Relaxed structures: AuAg2

Biaxial strain was applied to AuAg2 in the (001) plane. Positive strain is tensile. Indices refer to the conventional cell of the ordered crystal (C2/m). On the hexagonal axes of the simpler crystal in which Ag and Au aren't told apart, (001) is of the type {10-11}. The atoms and the rest of the lattice relaxed, so that the only stress is the imposed one.

AuAg2 (C2/m), relaxed in r2SCAN (our DFT code):
{"group": "C2/m", "cell": {"a": 10.842, "b": 2.876, "c": 6.949, "beta": 105.88}, "sites": [["Ag", "4i", 0.0271, 0, 0.3059], ["Ag", "4i", 0.1372, 0.5, 0.0262], ["Au", "4i", 0.1958, 0.5, 0.6425]]}

AuAg2 (C2/m), relaxed in PBEsol (our DFT code):
{"group": "C2/m", "cell": {"a": 10.701, "b": 2.847, "c": 6.862, "beta": 105.86}, "sites": [["Ag", "4i", 0.0272, 0, 0.3056], ["Ag", "4i", 0.1376, 0.5, 0.0264], ["Au", "4i", 0.1955, 0.5, 0.6417]]}

AuAg2 (C2/m), relaxed in r2SCAN+D3(BJ)-ATM (our DFT code):
{"group": "C2/m", "cell": {"a": 10.796, "b": 2.866, "c": 6.919, "beta": 105.87}, "sites": [["Ag", "4i", 0.0271, 0, 0.3057], ["Ag", "4i", 0.1372, 0.5, 0.0262], ["Au", "4i", 0.1956, 0.5, 0.6424]]}

AuAg2 (C2/m), relaxed in OFR2 (VASP):
{"group": "C2/m", "cell": {"a": 10.74, "b": 2.854, "c": 6.886, "beta": 105.94}, "sites": [["Ag", "4i", 0.0271, 0, 0.3055], ["Ag", "4i", 0.1374, 0.5, 0.0264], ["Au", "4i", 0.1954, 0.5, 0.6421]]}

AuAg2 (C2/m), relaxed in HSE06 (our DFT code):
{"group": "C2/m", "cell": {"a": 10.883, "b": 2.891, "c": 6.99, "beta": 105.74}, "sites": [["Ag", "4i", 0.0264, 0, 0.3062], ["Ag", "4i", 0.1379, 0.5, 0.0268], ["Au", "4i", 0.1963, 0.5, 0.6412]]}

AuAg2 (C2/m), -0.75% biaxial strain in the (001) plane, relaxed in r2SCAN (our DFT code):
{"group": "C2/m", "cell": {"a": 10.76, "b": 2.855, "c": 7.013, "beta": 105.78}, "sites": [["Ag", "4i", 0.0277, 0, 0.3068], ["Ag", "4i", 0.1368, 0.5, 0.0251], ["Au", "4i", 0.1963, 0.5, 0.6436]]}

AuAg2 (C2/m), -0.75% biaxial strain in the (001) plane, relaxed in PBEsol (our DFT code):
{"group": "C2/m", "cell": {"a": 10.623, "b": 2.826, "c": 6.923, "beta": 105.77}, "sites": [["Ag", "4i", 0.0279, 0, 0.3064], ["Ag", "4i", 0.1372, 0.5, 0.0253], ["Au", "4i", 0.1958, 0.5, 0.6427]]}

AuAg2 (C2/m), -0.75% biaxial strain in the (001) plane, relaxed in HSE06 (our DFT code):
{"group": "C2/m", "cell": {"a": 10.803, "b": 2.869, "c": 7.039, "beta": 105.57}, "sites": [["Ag", "4i", 0.027, 0, 0.307], ["Ag", "4i", 0.1375, 0.5, 0.0257], ["Au", "4i", 0.1967, 0.5, 0.6422]]}

AuAg2 (C2/m), -1.5% biaxial strain in the (001) plane, relaxed in r2SCAN (our DFT code):
{"group": "C2/m", "cell": {"a": 10.679, "b": 2.833, "c": 7.073, "beta": 105.65}, "sites": [["Ag", "4i", 0.0283, 0, 0.3075], ["Ag", "4i", 0.1365, 0.5, 0.0242], ["Au", "4i", 0.1966, 0.5, 0.6445]]}

AuAg2 (C2/m), -1.5% biaxial strain in the (001) plane, relaxed in PBEsol (our DFT code):
{"group": "C2/m", "cell": {"a": 10.542, "b": 2.805, "c": 6.981, "beta": 105.66}, "sites": [["Ag", "4i", 0.0283, 0, 0.3069], ["Ag", "4i", 0.1369, 0.5, 0.0245], ["Au", "4i", 0.1962, 0.5, 0.6434]]}

AuAg2 (C2/m), -1.5% biaxial strain in the (001) plane, relaxed in HSE06 (our DFT code):
{"group": "C2/m", "cell": {"a": 10.721, "b": 2.847, "c": 7.089, "beta": 105.37}, "sites": [["Ag", "4i", 0.0275, 0, 0.3077], ["Ag", "4i", 0.1371, 0.5, 0.0249], ["Au", "4i", 0.1971, 0.5, 0.6431]]}

AuAg2 (C2/m), -2.25% biaxial strain in the (001) plane, relaxed in r2SCAN (our DFT code):
{"group": "C2/m", "cell": {"a": 10.598, "b": 2.812, "c": 7.13, "beta": 105.5}, "sites": [["Ag", "4i", 0.0287, 0, 0.3079], ["Ag", "4i", 0.1363, 0.5, 0.0236], ["Au", "4i", 0.1968, 0.5, 0.6451]]}

AuAg2 (C2/m), -2.25% biaxial strain in the (001) plane, relaxed in PBEsol (our DFT code):
{"group": "C2/m", "cell": {"a": 10.462, "b": 2.783, "c": 7.039, "beta": 105.54}, "sites": [["Ag", "4i", 0.0289, 0, 0.3074], ["Ag", "4i", 0.1367, 0.5, 0.0239], ["Au", "4i", 0.1963, 0.5, 0.6441]]}

AuAg2 (C2/m), -2.25% biaxial strain in the (001) plane, relaxed in r2SCAN+D3(BJ)-ATM (our DFT code):
{"group": "C2/m", "cell": {"a": 10.554, "b": 2.801, "c": 7.099, "beta": 105.51}, "sites": [["Ag", "4i", 0.0288, 0, 0.3077], ["Ag", "4i", 0.1363, 0.5, 0.0235], ["Au", "4i", 0.1966, 0.5, 0.645]]}

AuAg2 (C2/m), -2.25% biaxial strain in the (001) plane, relaxed in OFR2 (VASP):
{"group": "C2/m", "cell": {"a": 10.499, "b": 2.79, "c": 7.06, "beta": 105.61}, "sites": [["Ag", "4i", 0.0289, 0, 0.3074], ["Ag", "4i", 0.1365, 0.5, 0.0238], ["Au", "4i", 0.1963, 0.5, 0.6446]]}

AuAg2 (C2/m), -2.25% biaxial strain in the (001) plane, relaxed in HSE06 (our DFT code):
{"group": "C2/m", "cell": {"a": 10.64, "b": 2.826, "c": 7.145, "beta": 105.25}, "sites": [["Ag", "4i", 0.0279, 0, 0.3083], ["Ag", "4i", 0.1367, 0.5, 0.0241], ["Au", "4i", 0.1974, 0.5, 0.6439]]}

AuAg2 (C2/m), -2.25% biaxial strain in the (001) plane, other dimensions held, relaxed in r2SCAN (our DFT code):
{"group": "C2/m", "cell": {"a": 10.598, "b": 2.812, "c": 6.938, "beta": 105.55}, "sites": [["Ag", "4i", 0.0283, 0, 0.3068], ["Ag", "4i", 0.1366, 0.5, 0.0244], ["Au", "4i", 0.1961, 0.5, 0.6439]]}

AuAg2 (C2/m), -2.25% biaxial strain in the (001) plane, other dimensions held, relaxed in PBEsol (our DFT code):
{"group": "C2/m", "cell": {"a": 10.462, "b": 2.783, "c": 6.85, "beta": 105.51}, "sites": [["Ag", "4i", 0.0285, 0, 0.3064], ["Ag", "4i", 0.1369, 0.5, 0.0246], ["Au", "4i", 0.1957, 0.5, 0.6432]]}

AuAg2 (C2/m), -2.25% biaxial strain in the (001) plane, other dimensions held, relaxed in HSE06 (our DFT code):
{"group": "C2/m", "cell": {"a": 10.64, "b": 2.826, "c": 6.98, "beta": 105.4}, "sites": [["Ag", "4i", 0.0277, 0, 0.3072], ["Ag", "4i", 0.1371, 0.5, 0.0248], ["Au", "4i", 0.1966, 0.5, 0.6429]]}
